Relaxed structures: Nb3Pt

Biaxial strain was applied to Nb3Pt in the (001) plane. Positive strain is tensile. The atoms and the rest of the lattice relaxed, so that the only stress is the imposed one.

Nb3Pt (Pm-3n), -1% biaxial strain in the (001) plane, relaxed in r2SCAN (VASP):
{"group": "P4_2/mmc", "cell": {"a": 5.116, "c": 5.2}, "sites": [["Nb", "2e", 0, 0, 0.25], ["Nb", "4k", 0.2495, 0.5, 0.5], ["Pt", "2c", 0, 0.5, 0]]}

Nb3Pt (Pm-3n), -1% biaxial strain in the (001) plane, relaxed in PBEsol (GPAW):
{"group": "P4_2/mmc", "cell": {"a": 5.075, "c": 5.157}, "sites": [["Nb", "2e", 0, 0, 0.25], ["Nb", "4k", 0.2494, 0.5, 0.5], ["Pt", "2c", 0, 0.5, 0]]}

Nb3Pt (Pm-3n), +1% biaxial strain in the (001) plane, relaxed in r2SCAN (VASP):
{"group": "P4_2/mmc", "cell": {"a": 5.22, "c": 5.138}, "sites": [["Nb", "2e", 0, 0, 0.25], ["Nb", "4k", 0.2505, 0.5, 0.5], ["Pt", "2c", 0, 0.5, 0]]}

Nb3Pt (Pm-3n), +1% biaxial strain in the (001) plane, relaxed in PBEsol (GPAW):
{"group": "P4_2/mmc", "cell": {"a": 5.177, "c": 5.096}, "sites": [["Nb", "2e", 0, 0, 0.25], ["Nb", "4k", 0.2505, 0.5, 0.5], ["Pt", "2c", 0, 0.5, 0]]}

Nb3Pt (Pm-3n), +2% biaxial strain in the (001) plane, relaxed in r2SCAN (VASP):
{"group": "P4_2/mmc", "cell": {"a": 5.271, "c": 5.109}, "sites": [["Nb", "2e", 0, 0, 0.25], ["Nb", "4k", 0.251, 0.5, 0.5], ["Pt", "2c", 0, 0.5, 0]]}

Nb3Pt (Pm-3n), +2% biaxial strain in the (001) plane, relaxed in PBEsol (GPAW):
{"group": "P4_2/mmc", "cell": {"a": 5.228, "c": 5.066}, "sites": [["Nb", "2e", 0, 0, 0.25], ["Nb", "4k", 0.251, 0.5, 0.5], ["Pt", "2c", 0, 0.5, 0]]}

Nb3Pt (Pm-3n), +2% biaxial strain in the (001) plane, other dimensions held, relaxed in r2SCAN (VASP):
{"group": "P4_2/mmc", "cell": {"a": 5.271, "c": 5.168}, "sites": [["Nb", "2e", 0, 0, 0.25], ["Nb", "4k", 0.2506, 0.5, 0.5], ["Pt", "2c", 0, 0.5, 0]]}

Nb3Pt (Pm-3n), +2% biaxial strain in the (001) plane, other dimensions held, relaxed in PBEsol (GPAW):
{"group": "P4_2/mmc", "cell": {"a": 5.228, "c": 5.126}, "sites": [["Nb", "2e", 0, 0, 0.25], ["Nb", "4k", 0.2507, 0.5, 0.5], ["Pt", "2c", 0, 0.5, 0]]}
